HfTaSe4 (P-3m1)

The starting structure is that of HfSe2 (P-3m1), with 1/2 of the Hf replaced by Ta in one ordered arrangement.

How was it computed?
Structure relaxed by rev-vdW-DF2 in the program VASP.

Computing times, on virtual CPUs of a shared server
Method | k-points | One run
rev-vdW-DF2 (VASP) | 13×13×3 | 3.6 min on 4 CPUs
r2SCAN+rVV10 (VASP) | 13×13×3 | 6.5 min on 2 CPUs
One run is the wall time to compute the 6-atom cell from scratch, at fixed geometry with those k-points, plus any analysis of its bands, orbitals and charges, which differs between methods.

The density of states is a broadened average over interpolated bands, and can be 20% or more from the value at the Fermi level itself. The k-mesh alone can make changes of about 3% in the density of states, so its trend here is hardly resolved.

Where are the atoms?
Trigonal, P-3m1 (No. 164), with a = 3.606 Å, c = 12.367 Å
Se 2d (1/3, 2/3, 0.3674), 2d (2/3, 1/3, 0.1297)
Hf 1b (0, 0, 1/2)
Ta 1a (0, 0, 0)

What does the calculation predict?
Property | rev-vdW-DF2
Formation energy (eV/atom) | −1.043
Volume per atom (Å³) | 23.21
Density of states at E_F (states/eV per atom) | 0.40

It has no band gap in rev-vdW-DF2, and the states at the Fermi level are mainly Ta d.